Relaxed structures: AgIn

Films of AgIn with (11-20) faces were cut to different thicknesses. Each has the bulk's composition, and bare surfaces. The in-plane lattice was held at the bulk's, and all atoms relaxed.

AgIn (P3m1), relaxed in PBE (VASP):
{"group": "P3m1", "cell": {"a": 3.187, "c": 9.988}, "sites": [["Ag", "1a", 0, 0, 0.9865], ["Ag", "1c", "2/3", "1/3", 0.7631], ["In", "1a", 0, 0, 0.5194], ["In", "1b", "1/3", "2/3", 0.2309]]}

The (11-20) surface of AgIn (P3m1), 4.9 Å film, relaxed in PBE (VASP):
12
Lattice="9.9871 0 0 0 5.5198 0 0 0 16.2672" pbc="T T F"
In 7.563 1.222 6.4
In 4.898 2.788 6.397
Ag 0.075 2.681 6.76
Ag 2.455 4.315 6.762
In 4.901 0.087 8.134
Ag 2.424 1.599 8.134
In 7.555 3.975 8.134
Ag 0.08 5.447 8.134
Ag 0.075 2.681 9.507
Ag 2.455 4.315 9.505
In 7.563 1.222 9.867
In 4.898 2.788 9.87

The (11-20) surface of AgIn (P3m1), 6.5 Å film, relaxed in PBE (VASP):
16
Lattice="9.9871 0 0 0 5.5198 0 0 0 17.9008" pbc="T T F"
In 7.698 1.17 6.349
In 4.804 2.762 6.383
Ag 2.457 4.321 7.011
Ag 0.059 2.763 7.099
In 4.953 0.075 7.898
Ag 0.009 5.518 7.944
Ag 2.458 1.572 8.04
In 7.523 3.898 7.953
In 7.523 1.138 9.948
Ag 2.458 4.332 9.861
Ag 0.009 2.758 9.957
In 4.953 2.835 10.003
Ag 0.059 0.003 10.802
Ag 2.457 1.561 10.889
In 4.804 0.002 11.518
In 7.698 3.93 11.551

The (11-20) surface of AgIn (P3m1), 8.2 Å film, relaxed in PBE (VASP):
20
Lattice="9.9871 0 0 0 5.5198 0 0 0 19.5344" pbc="T T F"
In 7.808 1.045 6.4
In 4.749 2.805 6.424
Ag 0.097 2.746 6.986
Ag 2.41 4.385 6.996
In 4.918 0.083 8.019
In 7.543 3.807 8.047
Ag 2.422 1.666 8.246
Ag 0.046 5.493 8.234
In 7.61 1.027 9.767
Ag 0.117 2.703 9.767
In 4.799 2.826 9.767
Ag 2.392 4.583 9.767
Ag 2.422 1.666 11.288
Ag 0.046 5.493 11.3
In 4.918 0.083 11.515
In 7.543 3.807 11.487
Ag 0.097 2.746 12.548
Ag 2.41 4.385 12.538
In 7.808 1.045 13.135
In 4.749 2.805 13.11

The (11-20) surface of AgIn (P3m1), 9.8 Å film, relaxed in PBE (VASP):
24
Lattice="9.9871 0 0 0 5.5198 0 0 0 21.1681" pbc="T T F"
In 7.698 1.059 6.456
In 4.758 2.829 6.453
Ag 2.371 4.301 7.131
Ag 0.053 2.646 7.157
In 4.867 0.103 7.876
In 7.522 3.847 7.914
Ag 2.41 1.613 8.329
Ag 0.031 5.441 8.267
In 7.672 1.037 9.84
In 4.903 2.831 9.823
Ag 2.495 4.587 9.916
Ag 0.162 2.825 9.97
Ag 0.162 0.065 11.198
In 4.903 0.071 11.345
Ag 2.495 1.827 11.252
In 7.672 3.797 11.328
Ag 2.41 4.373 12.839
Ag 0.031 2.681 12.902
In 7.522 1.088 13.254
In 4.867 2.863 13.292
Ag 2.371 1.541 14.037
Ag 0.053 5.405 14.011
In 4.758 0.069 14.715
In 7.698 3.819 14.712
